Co8NiPd (Pmmn)

This crystal was derived from Co4Ni (Immm) by making a 2 + 2 superlattice of Ni and Pd (001) planes ({110} on the underlying cubic axes).

How was it computed?
PBEsol: plane-wave DFT (VASP), gave the structure
MACE-MPA-0: machine-learned potential, relaxed for itself

Computing times, on virtual CPUs of a shared Intel Xeon server
Method | k-points | One run
PBEsol (VASP) | 12×8×1 | 6.3 min on 16 CPUs
MACE-MPA-0 | n/a | 1 s on 1 CPU
One run is the wall time to compute the 20-atom cell from scratch, at fixed geometry with those k-points, plus any analysis of its bands, orbitals and charges, which differs between methods.

The density of states is a broadened average over interpolated bands, and can be 20% or more from the value at the Fermi level itself. The spins were started parallel, and another order may lie lower.

What does the calculation predict?
Property | Method and value
Formation energy (eV/atom) | PBEsol gives 0.041, MACE-MPA-0 gives 0.037
Spin moment per atom (μB) | PBEsol gives 1.44
Volume per atom (Å³) | PBEsol gives 10.88, MACE-MPA-0 gives 11.46
Bulk modulus (GPa) | MACE-MPA-0 gives 193
Density of states within 0.4 eV of E_F (states/eV per atom) | PBEsol gives 1.10

It has no band gap in PBEsol, and the states at the Fermi level are mainly Co d.

What is known of its stability?
At 0 K, MACE-MPA-0 finds no imaginary vibration at the zone centre. In PBEsol it is unstable against its elements.

Where are the atoms?
{"space_group": "Pmmn (No. 59, origin choice 1)", "abc_angstrom": [2.502, 3.465, 25.111], "angles": [90, 90, 90], "sites": [["Co", "2a", 0, 0, 0.9757], ["Co", "2a", 0, 0, 0.4756], ["Co", "2a", 0, 0, 0.2814], ["Co", "2a", 0, 0, 0.7673], ["Co", "2a", 0, 0, 0.0707], ["Co", "2a", 0, 0, 0.5721], ["Co", "2a", 0, 0, 0.1865], ["Co", "2a", 0, 0, 0.6708], ["Pd", "2a", 0, 0, 0.8714], ["Ni", "2a", 0, 0, 0.3787]]}